Relaxed structures: Hf2CrN3

The amount of Zr in Hf2CrN3 was varied, by putting it in place of one Hf atom in cells of 24 and 12 atoms. In each cell the atoms and the lattice relaxed.

Zr substituting for Hf in Hf2CrN3 (P-3m1), 12.5% Zr, spin-polarized, relaxed in PBE (Quantum ESPRESSO):
{"group": "P3m1", "cell": {"a": 6.342, "c": 7.408}, "sites": [["Cr", "1c", "2/3", "1/3", 0.9994], ["Cr", "3d", 0.1661, 0.3323, 0.0016], ["Hf", "1b", "1/3", "2/3", 0.6828], ["Hf", "3d", 0.0003, 0.5001, 0.3185], ["Hf", "3d", 0.3325, 0.1662, 0.681], ["N", "1a", 0, 0, 0.8521], ["N", "1b", "1/3", "2/3", 0.1484], ["N", "1c", "2/3", "1/3", 0.4999], ["N", "3d", 0.1687, 0.3373, 0.502], ["N", "3d", 0.3381, 0.1691, 0.1456], ["N", "3d", 0.5001, 0.0001, 0.8509], ["Zr", "1a", 0, 0, 0.3185]]}

Zr substituting for Hf in Hf2CrN3 (P-3m1), 25% Zr, spin-polarized, relaxed in PBE (Quantum ESPRESSO):
12
Lattice="3.172 0 0 -1.586 2.7471 0 0 0 14.8512" pbc="T T T"
Cr 0 0 0.017
N 0 1.831 1.042
Zr 1.586 0.916 2.373
N 0 0 3.767
Hf 0 1.831 5.072
N 1.586 0.916 6.336
Cr 0 0 7.44
N 0 1.831 8.53
Hf 1.586 0.916 9.784
N 0 0 11.129
Hf 0 1.831 12.474
N 1.586 0.916 13.716
